Relaxed structures: FePdS2

A uniaxial stress strained FePdS2 along [0001]. Positive strain is tensile. Indices refer to the conventional cell of the ordered crystal (P-6m2). The atoms and the rest of the lattice relaxed, so that the only stress is the imposed one.

FePdS2 (P-6m2), spin-polarized, relaxed in LDA (our DFT code) (doubtful):
{"group": "P-6m2", "cell": {"a": 3.022, "c": 7.175}, "sites": [["Fe", "1b", 0, 0, 0.5], ["Pd", "1e", "2/3", "1/3", 0], ["S", "2i", "2/3", "1/3", 0.3129]]}

FePdS2 (P-6m2), -1% uniaxial strain along [0001], spin-polarized, relaxed in PBEsol (VASP) (doubtful):
{"group": "P-6m2", "cell": {"a": 3.065, "c": 7.196}, "sites": [["Fe", "1b", 0, 0, 0.5], ["Pd", "1e", "2/3", "1/3", 0], ["S", "2i", "2/3", "1/3", 0.3122]]}

FePdS2 (P-6m2), -1% uniaxial strain along [0001], spin-polarized, relaxed in LDA (our DFT code) (doubtful):
{"group": "P-6m2", "cell": {"a": 3.032, "c": 7.103}, "sites": [["Fe", "1b", 0, 0, 0.5], ["Pd", "1e", "2/3", "1/3", 0], ["S", "2i", "2/3", "1/3", 0.3134]]}

FePdS2 (P-6m2), -1% uniaxial strain along [0001], spin-polarized, relaxed in r2SCAN (our DFT code) (doubtful):
{"group": "P-6m2", "cell": {"a": 3.174, "c": 7.303}, "sites": [["Fe", "1b", 0, 0, 0.5], ["Pd", "1e", "2/3", "1/3", 0], ["S", "2i", "2/3", "1/3", 0.3086]]}

FePdS2 (P-6m2), -2% uniaxial strain along [0001], spin-polarized, relaxed in PBEsol (VASP) (doubtful):
{"group": "P-6m2", "cell": {"a": 3.075, "c": 7.123}, "sites": [["Fe", "1b", 0, 0, 0.5], ["Pd", "1e", "2/3", "1/3", 0], ["S", "2i", "2/3", "1/3", 0.3131]]}

FePdS2 (P-6m2), -2% uniaxial strain along [0001], spin-polarized, relaxed in LDA (our DFT code) (doubtful):
{"group": "P-6m2", "cell": {"a": 3.044, "c": 7.031}, "sites": [["Fe", "1b", 0, 0, 0.5], ["Pd", "1e", "2/3", "1/3", 0], ["S", "2i", "2/3", "1/3", 0.314]]}

FePdS2 (P-6m2), -2% uniaxial strain along [0001], spin-polarized, relaxed in r2SCAN (our DFT code) (doubtful):
{"group": "P-6m2", "cell": {"a": 3.185, "c": 7.23}, "sites": [["Fe", "1b", 0, 0, 0.5], ["Pd", "1e", "2/3", "1/3", 0], ["S", "2i", "2/3", "1/3", 0.3092]]}

FePdS2 (P-6m2), -3% uniaxial strain along [0001], spin-polarized, relaxed in PBEsol (VASP) (doubtful):
{"group": "P-6m2", "cell": {"a": 3.08, "c": 7.051}, "sites": [["Fe", "1b", 0, 0, 0.5], ["Pd", "1e", "2/3", "1/3", 0], ["S", "2i", "2/3", "1/3", 0.3143]]}

FePdS2 (P-6m2), -3% uniaxial strain along [0001], spin-polarized, relaxed in LDA (our DFT code):
{"group": "P-6m2", "cell": {"a": 3.054, "c": 6.959}, "sites": [["Fe", "1b", 0, 0, 0.5], ["Pd", "1e", "2/3", "1/3", 0], ["S", "2i", "2/3", "1/3", 0.3146]]}

FePdS2 (P-6m2), -3% uniaxial strain along [0001], spin-polarized, relaxed in r2SCAN (our DFT code) (doubtful):
{"group": "P-6m2", "cell": {"a": 3.196, "c": 7.156}, "sites": [["Fe", "1b", 0, 0, 0.5], ["Pd", "1e", "2/3", "1/3", 0], ["S", "2i", "2/3", "1/3", 0.31]]}

FePdS2 (P-6m2), -3% uniaxial strain along [0001], other dimensions held, spin-polarized, relaxed in PBEsol (VASP):
{"group": "P-6m2", "cell": {"a": 3.055, "c": 7.051}, "sites": [["Fe", "1b", 0, 0, 0.5], ["Pd", "1e", "2/3", "1/3", 0], ["S", "2i", "2/3", "1/3", 0.3136]]}

FePdS2 (P-6m2), -3% uniaxial strain along [0001], other dimensions held, spin-polarized, relaxed in LDA (our DFT code):
{"group": "P-6m2", "cell": {"a": 3.022, "c": 6.959}, "sites": [["Fe", "1b", 0, 0, 0.5], ["Pd", "1e", "2/3", "1/3", 0], ["S", "2i", "2/3", "1/3", 0.3137]]}

FePdS2 (P-6m2), -3% uniaxial strain along [0001], other dimensions held, spin-polarized, relaxed in r2SCAN (our DFT code) (doubtful):
{"group": "P-6m2", "cell": {"a": 3.164, "c": 7.156}, "sites": [["Fe", "1b", 0, 0, 0.5], ["Pd", "1e", "2/3", "1/3", 0], ["S", "2i", "2/3", "1/3", 0.3094]]}
